Relaxed structures: TlGaTe2

In TlGaTe2, a fraction x of the Ga atoms was replaced by In. Every composition used one cell of 8 atoms with 2 of these sites, and the atoms and the lattice relaxed.

TlGaTe2 (I4/mcm), relaxed in PBE (GPAW):
{"group": "I4/mcm", "cell": {"a": 8.625, "c": 6.911}, "sites": [["Ga", "4b", 0, 0.5, 0.25], ["Te", "8h", 0.1683, 0.3317, 0], ["Tl", "4a", 0, 0, 0.25]]}

TlGaTe2 (I4/mcm), relaxed in BLYP (SIESTA):
{"group": "I4/mcm", "cell": {"a": 8.97, "c": 7.162}, "sites": [["Ga", "4b", 0, 0.5, 0.25], ["Te", "8h", 0.1637, 0.3363, 0], ["Tl", "4a", 0, 0, 0.25]]}

TlInTe2 (I4/mcm), relaxed in PBE (GPAW):
{"group": "I4/mcm", "cell": {"a": 8.679, "c": 7.289}, "sites": [["In", "4b", 0, 0.5, 0.25], ["Te", "8h", 0.1788, 0.3212, 0.5], ["Tl", "4a", 0, 0, 0.25]]}

TlInTe2 (I4/mcm), relaxed in BLYP (SIESTA):
{"group": "I4/mcm", "cell": {"a": 9.057, "c": 7.554}, "sites": [["In", "4b", 0, 0.5, 0.25], ["Te", "8h", 0.1737, 0.3263, 0.5], ["Tl", "4a", 0, 0, 0.25]]}
